Computed properties of Pb3Si2 (R-3m)

This crystal was derived from Sn3Si2 (R-3m; itself made from Sn by substitution) by replacing Sn by Pb.

How was it computed?
Our DFT code relaxed the cell in r2SCAN, with our DFT code's soft PAW datasets, plane waves to 500 eV, Gaussian smearing of 0.1 eV. A copy was also relaxed with the hybrid HSE06 (our DFT code) and PBEsol (our DFT code).

Computing times, on virtual CPUs of a shared AMD EPYC server
Method | k-points | One run
r2SCAN (our DFT code) | 8×8×8 | 1.8 min on 1 CPU
PBEsol (our DFT code) | 8×8×8 | 84 s on 1 CPU
TM (VASP) | 8×8×8 | not given
r2SCAN+SOC (our DFT code) | 8×8×8 | 90 s on 4 CPUs
HSEsol+SOC (our DFT code) | 5×5×5 | 2.9 min on 16 CPUs
HSE06 (our DFT code) | 8×8×8 | 43 s on 16 CPUs
One run is the wall time to compute the 10-atom cell from scratch, at fixed geometry with those k-points, plus any analysis of its bands, orbitals and charges, which differs between methods.

A machine-learned potential finds that this structure, once disturbed, distorts and gains at least 16 meV per atom. HSE06 tends to make a metal's bands too wide and its moments too large, so a GGA is often nearer to measurement. The density of states is a broadened average over interpolated bands, and can be 20% or more from the value at the Fermi level itself.

What does the calculation predict?
Formation energy (eV/atom): r2SCAN gives 0.350, HSE06 gives 0.397, PBEsol gives 0.417
Volume per atom (Å³): r2SCAN gives 32.17, HSE06 gives 31.87, PBEsol gives 31.73
Bulk modulus (GPa): PBEsol gives 41
Density of states at E_F (states/eV per atom): r2SCAN gives 0.14, HSE06 gives 0.12, PBEsol gives 0.17
Shear modulus (GPa): PBEsol gives 20

It has no band gap in r2SCAN, and the states at the Fermi level are mainly Pb p and Si p. It has none in HSE06 either. Local-orbital LDA in the program CP2K disagrees on the volume per atom, giving 29.45 Å³.

What is known of its stability?
At 0 K, r2SCAN finds no imaginary vibration at the zone centre, though the machine-learned potential PET-OMat-S finds a vibration that is very soft or unstable. In r2SCAN it is unstable against its elements.

Where are the atoms?
The crystal is trigonal, R-3m (No. 166, hexagonal axes), with a = 4.471 Å, c = 55.758 Å. Its sites are Si 6c (0, 0, 0.2732), 6c (0, 0, 0.4790); Pb 6c (0, 0, 0.0759), 6c (0, 0, 0.1301), 6c (0, 0, 0.3210).